Relaxed structures: Mg3Cd3P4

In Mg3Cd3P4, every P atom was replaced by As or Sb. Each began in the structure of Mg3Cd3P4, and the atoms and the lattice relaxed within its symmetry.

Mg3Cd3P4 (P-42m), unstable to distortion according to a learned potential, relaxed in PBEsol (VASP):
{"group": "P-42m", "cell": {"a": 6.074, "c": 6.002}, "sites": [["Cd", "1c", 0, 0, 0.5], ["Cd", "2f", 0, 0.5, 0.5], ["Mg", "1d", 0.5, 0.5, 0], ["Mg", "2e", 0, 0.5, 0], ["P", "4n", 0.2509, 0.2509, 0.7615]]}

Mg3Cd3As4 (P-42m), held on the lattice of Mg3Cd3P4, relaxed in PBEsol (VASP):
{"group": "P-42m", "cell": {"a": 6.074, "c": 6.002}, "sites": [["As", "4n", 0.2493, 0.2493, 0.7643], ["Cd", "1c", 0, 0, 0.5], ["Cd", "2f", 0, 0.5, 0.5], ["Mg", "1d", 0.5, 0.5, 0], ["Mg", "2e", 0, 0.5, 0]]}
